Relaxed structures: Hf6ZrTi2

Films of Hf6ZrTi2 with (10-10) faces were cut to different thicknesses. Each has the bulk's composition, and bare surfaces. Indices refer to the conventional cell of the ordered crystal (P6/mmm). The in-plane lattice was held at the bulk's, and all atoms relaxed.

The (10-10) surface of Hf6ZrTi2 (P6/mmm), 4.2 Å film, relaxed in r2SCAN:
9
Lattice="4.9041 0 0 0 9.1729 0 0 0 15.7993" pbc="T T F"
Hf 0 1.578 6.499
Hf 0 7.595 6.499
Ti 0 4.586 6.646
Zr 2.452 0 7.9
Hf 2.452 3.068 7.9
Hf 2.452 6.105 7.9
Ti 0 4.586 9.153
Hf 0 1.578 9.3
Hf 0 7.595 9.3

The (10-10) surface of Hf6ZrTi2 (P6/mmm), 4.2 Å film, relaxed in PBEsol:
9
Lattice="4.8485 0 0 0 9.0839 0 0 0 15.7993" pbc="T T F"
Hf 0 1.557 6.514
Hf 0 7.527 6.514
Ti 0 4.542 6.665
Zr 2.424 0 7.9
Hf 2.424 3.036 7.9
Hf 2.424 6.048 7.9
Ti 0 4.542 9.134
Hf 0 1.557 9.285
Hf 0 7.527 9.285

The (10-10) surface of Hf6ZrTi2 (P6/mmm), 12.6 Å film, relaxed in r2SCAN:
27
Lattice="4.9041 0 0 0 9.1729 0 0 0 24.197" pbc="T T F"
Hf 0 1.543 6.403
Hf 0 7.63 6.403
Ti 0 4.586 6.765
Zr 2.452 0 7.739
Hf 2.452 3.071 7.944
Hf 2.452 6.102 7.944
Hf 0 1.56 9.207
Hf 0 7.613 9.207
Ti 0 4.586 9.329
Hf 2.452 1.566 10.7
Ti 2.452 4.586 10.738
Hf 2.452 7.607 10.7
Zr 0 0 12.099
Hf 0 3.094 12.099
Hf 0 6.079 12.099
Hf 2.452 1.566 13.497
Ti 2.452 4.586 13.459
Hf 2.452 7.607 13.497
Ti 0 4.586 14.868
Hf 0 1.56 14.99
Hf 0 7.613 14.99
Hf 2.452 3.071 16.253
Hf 2.452 6.102 16.253
Zr 2.452 0 16.458
Ti 0 4.586 17.432
Hf 0 1.543 17.794
Hf 0 7.63 17.794

The (10-10) surface of Hf6ZrTi2 (P6/mmm), 12.6 Å film, relaxed in PBEsol:
27
Lattice="4.8485 0 0 0 9.0839 0 0 0 24.197" pbc="T T F"
Hf 0 1.523 6.457
Hf 0 7.56 6.457
Ti 0 4.542 6.869
Zr 2.424 0 7.774
Hf 2.424 3.036 7.972
Hf 2.424 6.048 7.972
Hf 0 1.551 9.234
Hf 0 7.533 9.234
Ti 0 4.542 9.405
Hf 2.424 1.554 10.706
Ti 2.424 4.542 10.726
Hf 2.424 7.53 10.706
Zr 0 0 12.099
Hf 0 3.064 12.099
Hf 0 6.02 12.099
Hf 2.424 1.554 13.491
Ti 2.424 4.542 13.471
Hf 2.424 7.53 13.491
Ti 0 4.542 14.792
Hf 0 1.551 14.963
Hf 0 7.533 14.963
Hf 2.424 3.036 16.225
Hf 2.424 6.048 16.225
Zr 2.424 0 16.423
Ti 0 4.542 17.328
Hf 0 1.523 17.74
Hf 0 7.56 17.74

The (10-10) surface of Hf6ZrTi2 (P6/mmm), 16.8 Å film, relaxed in r2SCAN:
36
Lattice="4.9041 0 0 0 9.1729 0 0 0 28.3959" pbc="T T F"
Hf 0 1.546 6.384
Hf 0 7.627 6.384
Ti 0 4.586 6.751
Zr 2.452 0 7.697
Hf 2.452 3.07 7.924
Hf 2.452 6.103 7.924
Hf 0 1.558 9.188
Hf 0 7.615 9.188
Ti 0 4.586 9.319
Hf 2.452 1.563 10.663
Ti 2.452 4.586 10.714
Hf 2.452 7.61 10.663
Zr 0 0 12.074
Hf 0 3.098 12.095
Hf 0 6.075 12.095
Hf 2.452 1.58 13.471
Ti 2.452 4.586 13.489
Hf 2.452 7.593 13.471
Hf 0 1.58 14.925
Ti 0 4.586 14.907
Hf 0 7.593 14.925
Zr 2.452 0 16.322
Hf 2.452 3.098 16.301
Hf 2.452 6.075 16.301
Hf 0 1.563 17.733
Ti 0 4.586 17.681
Hf 0 7.61 17.733
Ti 2.452 4.586 19.077
Hf 2.452 1.558 19.207
Hf 2.452 7.615 19.207
Hf 0 3.07 20.472
Hf 0 6.103 20.472
Zr 0 0 20.699
Ti 2.452 4.586 21.644
Hf 2.452 1.546 22.012
Hf 2.452 7.627 22.012

The (10-10) surface of Hf6ZrTi2 (P6/mmm), 16.8 Å film, relaxed in PBEsol:
36
Lattice="4.8485 0 0 0 9.0839 0 0 0 28.3959" pbc="T T F"
Hf 0 1.525 6.457
Hf 0 7.558 6.457
Ti 0 4.542 6.872
Zr 2.424 0 7.767
Hf 2.424 3.037 7.975
Hf 2.424 6.047 7.975
Hf 0 1.547 9.232
Hf 0 7.536 9.232
Ti 0 4.542 9.409
Hf 2.424 1.55 10.691
Ti 2.424 4.542 10.741
Hf 2.424 7.534 10.691
Zr 0 0 12.096
Hf 0 3.07 12.119
Hf 0 6.014 12.119
Hf 2.424 1.564 13.477
Ti 2.424 4.542 13.511
Hf 2.424 7.52 13.477
Hf 0 1.564 14.919
Ti 0 4.542 14.884
Hf 0 7.52 14.919
Zr 2.424 0 16.3
Hf 2.424 3.07 16.276
Hf 2.424 6.014 16.276
Hf 0 1.55 17.705
Ti 0 4.542 17.655
Hf 0 7.534 17.705
Ti 2.424 4.542 18.987
Hf 2.424 1.547 19.164
Hf 2.424 7.536 19.164
Hf 0 3.037 20.421
Hf 0 6.047 20.421
Zr 0 0 20.629
Ti 2.424 4.542 21.523
Hf 2.424 1.525 21.938
Hf 2.424 7.558 21.938
